Relaxed structures: ZrB2

Shear strain was applied to ZrB2 between [0001] and [1-100]. The strain is the decrease of the right angle between them, in hundredths of a radian. Only the atoms relaxed in the strained cells.

ZrB2 (P6/mmm), relaxed in optB86b-vdW (VASP):
{"group": "P6/mmm", "cell": {"a": 3.165, "c": 3.539}, "sites": [["B", "2d", "1/3", "2/3", 0.5], ["Zr", "1a", 0, 0, 0]]}

ZrB2 (P6/mmm), relaxed in optPBE-vdW (VASP):
{"group": "P6/mmm", "cell": {"a": 3.176, "c": 3.569}, "sites": [["B", "2d", "1/3", "2/3", 0.5], ["Zr", "1a", 0, 0, 0]]}

ZrB2 (P6/mmm), +1.5% shear strain between [0001] and [1-100], relaxed in r2SCAN (our DFT code):
{"group": "C2/m", "cell": {"a": 5.486, "b": 3.167, "c": 3.552, "beta": 90.86}, "sites": [["B", "4i", 0.1667, 0.5, 0.5], ["Zr", "2a", 0, 0, 0]]}

ZrB2 (P6/mmm), +1.5% shear strain between [0001] and [1-100], relaxed in PBEsol (our DFT code):
{"group": "C2/m", "cell": {"a": 5.464, "b": 3.154, "c": 3.508, "beta": 90.86}, "sites": [["B", "4i", 0.1667, 0.5, 0.5], ["Zr", "2a", 0, 0, 0]]}

ZrB2 (P6/mmm), +1.5% shear strain between [0001] and [1-100], relaxed in optB86b-vdW (VASP):
{"group": "C2/m", "cell": {"a": 5.483, "b": 3.165, "c": 3.539, "beta": 90.86}, "sites": [["B", "4i", 0.1667, 0.5, 0.5], ["Zr", "2a", 0, 0, 0]]}

ZrB2 (P6/mmm), +1.5% shear strain between [0001] and [1-100], relaxed in SCAN (GPAW):
{"group": "C2/m", "cell": {"a": 5.472, "b": 3.159, "c": 3.542, "beta": 90.86}, "sites": [["B", "4i", 0.1667, 0.5, 0.5], ["Zr", "2a", 0, 0, 0]]}

ZrB2 (P6/mmm), +1.5% shear strain between [0001] and [1-100], relaxed in HSE06 (our DFT code):
{"group": "C2/m", "cell": {"a": 5.472, "b": 3.159, "c": 3.524, "beta": 90.86}, "sites": [["B", "4i", 0.1667, 0.5, 0.5], ["Zr", "2a", 0, 0, 0]]}

ZrB2 (P6/mmm), +1.5% shear strain between [0001] and [1-100], relaxed in HISS (our DFT code):
{"group": "C2/m", "cell": {"a": 5.458, "b": 3.151, "c": 3.518, "beta": 90.86}, "sites": [["B", "4i", 0.1667, 0.5, 0.5], ["Zr", "2a", 0, 0, 0]]}

ZrB2 (P6/mmm), +3% shear strain between [0001] and [1-100], relaxed in r2SCAN (our DFT code):
{"group": "C2/m", "cell": {"a": 5.486, "b": 3.167, "c": 3.553, "beta": 91.72}, "sites": [["B", "4i", 0.1666, 0.5, 0.5], ["Zr", "2a", 0, 0, 0]]}

ZrB2 (P6/mmm), +3% shear strain between [0001] and [1-100], relaxed in PBEsol (our DFT code):
{"group": "C2/m", "cell": {"a": 5.464, "b": 3.154, "c": 3.508, "beta": 91.72}, "sites": [["B", "4i", 0.1666, 0.5, 0.5], ["Zr", "2a", 0, 0, 0]]}

ZrB2 (P6/mmm), +3% shear strain between [0001] and [1-100], relaxed in optB86b-vdW (VASP):
{"group": "C2/m", "cell": {"a": 5.483, "b": 3.165, "c": 3.54, "beta": 91.72}, "sites": [["B", "4i", 0.1666, 0.5, 0.5], ["Zr", "2a", 0, 0, 0]]}

ZrB2 (P6/mmm), +3% shear strain between [0001] and [1-100], relaxed in SCAN (GPAW):
{"group": "C2/m", "cell": {"a": 5.472, "b": 3.159, "c": 3.543, "beta": 91.72}, "sites": [["B", "4i", 0.1666, 0.5, 0.5], ["Zr", "2a", 0, 0, 0]]}

ZrB2 (P6/mmm), +3% shear strain between [0001] and [1-100], relaxed in HSE06 (our DFT code):
{"group": "C2/m", "cell": {"a": 5.472, "b": 3.159, "c": 3.524, "beta": 91.72}, "sites": [["B", "4i", 0.1666, 0.5, 0.5], ["Zr", "2a", 0, 0, 0]]}

ZrB2 (P6/mmm), +3% shear strain between [0001] and [1-100], relaxed in HISS (our DFT code):
{"group": "C2/m", "cell": {"a": 5.459, "b": 3.151, "c": 3.519, "beta": 91.72}, "sites": [["B", "4i", 0.1666, 0.5, 0.5], ["Zr", "2a", 0, 0, 0]]}

ZrB2 (P6/mmm), +4.5% shear strain between [0001] and [1-100], relaxed in r2SCAN (our DFT code):
{"group": "C2/m", "cell": {"a": 5.487, "b": 3.167, "c": 3.553, "beta": 92.58}, "sites": [["B", "4i", 0.1666, 0.5, 0.4999], ["Zr", "2a", 0, 0, 0]]}

ZrB2 (P6/mmm), +4.5% shear strain between [0001] and [1-100], relaxed in PBEsol (our DFT code):
{"group": "C2/m", "cell": {"a": 5.465, "b": 3.154, "c": 3.509, "beta": 92.58}, "sites": [["B", "4i", 0.1666, 0.5, 0.4999], ["Zr", "2a", 0, 0, 0]]}

ZrB2 (P6/mmm), +4.5% shear strain between [0001] and [1-100], relaxed in optB86b-vdW (VASP):
{"group": "C2/m", "cell": {"a": 5.484, "b": 3.165, "c": 3.54, "beta": 92.58}, "sites": [["B", "4i", 0.1666, 0.5, 0.5], ["Zr", "2a", 0, 0, 0]]}

ZrB2 (P6/mmm), +4.5% shear strain between [0001] and [1-100], relaxed in optPBE-vdW (VASP):
{"group": "C2/m", "cell": {"a": 5.502, "b": 3.176, "c": 3.569, "beta": 92.58}, "sites": [["B", "4i", 0.1666, 0.5, 0.4999], ["Zr", "2a", 0, 0, 0]]}

ZrB2 (P6/mmm), +4.5% shear strain between [0001] and [1-100], relaxed in SCAN (GPAW):
{"group": "C2/m", "cell": {"a": 5.473, "b": 3.159, "c": 3.543, "beta": 92.58}, "sites": [["B", "4i", 0.1666, 0.5, 0.5], ["Zr", "2a", 0, 0, 0]]}

ZrB2 (P6/mmm), +4.5% shear strain between [0001] and [1-100], relaxed in HSE06 (our DFT code):
{"group": "C2/m", "cell": {"a": 5.473, "b": 3.159, "c": 3.524, "beta": 92.58}, "sites": [["B", "4i", 0.1666, 0.5, 0.5], ["Zr", "2a", 0, 0, 0]]}

ZrB2 (P6/mmm), +4.5% shear strain between [0001] and [1-100], relaxed in HISS (our DFT code):
{"group": "C2/m", "cell": {"a": 5.46, "b": 3.151, "c": 3.519, "beta": 92.58}, "sites": [["B", "4i", 0.1666, 0.5, 0.5], ["Zr", "2a", 0, 0, 0]]}
